K5AgAs2 (R-3m)

K5AgAs2 was built from Rb5AgAs2 (R-3m) by replacing Rb by K.

How was it computed?
Structure relaxed by PBEsol in the program VASP. Relaxed separately: the hybrid HSE06 (VASP), the machine-learned potential PET-OMat-S+D3(BJ) and r2SCAN (VASP).

Computing times, on virtual CPUs of a shared AMD EPYC server
Method | k-points | One run
PBEsol (VASP) | 5×5×5 | 2.3 min on 1 CPU
r2SCAN (VASP) | 5×5×5 | 3.2 min on 2 CPUs
HSE06 (VASP) | 3×3×3 | 3.6 min on 16 CPUs
PET-OMat-S+D3(BJ) | n/a | under 1 s on 1 CPU
One run is the wall time to compute the 8-atom cell from scratch, at fixed geometry with those k-points, plus any analysis of its bands, orbitals and charges, which differs between methods. Semilocal runs correct the energies, forces and stresses of HSE06 (VASP) for a coarse k-mesh, and a single run's time leaves them out.

The HSE06 k-mesh is coarse, which can put its gap about 0.05 eV off.

Where are the atoms?
The crystal is trigonal (R-3m). Its primitive cell in POSCAR format:
K5AgAs2
1.0
-5.6783 0 0
2.8392 -4.9176 0
2.8392 1.6392 9.0749
As K Ag
2 5 1
Direct
0.8165 0.4083 0.2248
0.1835 0.5917 0.7752
0 0 0
0.2594 0.1297 0.3891
0.7406 0.8703 0.6109
0.565 0.2825 0.8475
0.435 0.7175 0.1525
0 0.5 0.5

What does the calculation predict?
Property | PBEsol | HSE06 | PET-OMat-S+D3(BJ) | r2SCAN
Band gap (eV) | 0.69 | 1.22 | n/a | 1.12
Formation energy (eV/atom) | −0.340 | −0.402 | −0.372 | −0.479
Volume per atom (Å³) | 31.68 | 32.90 | 31.39 | 32.29
Bulk modulus (GPa) | 19 | n/a | 20 | 20
Harmonic-mean electron mass (m_e) | 0.184 | 0.197 | n/a | 0.219
Shear modulus (GPa) | 8 | n/a | 9 | 8
Debye temperature from elasticity (K) | 172 | n/a | 184 | 175
Highest TO phonon at Γ (cm⁻¹) | n/a | n/a | 208 | 208

In PBEsol the gap is indirect; the valence edge is mainly As p; the conduction edge is mainly As s, K s and Ag d. LMBJ in the program VASP has no result, as it failed a test of convergence. Hartree-Fock in the program VASP has no result, as it failed a test of convergence.

What is known of its stability?
At 0 K, r2SCAN finds no imaginary vibration at the zone centre.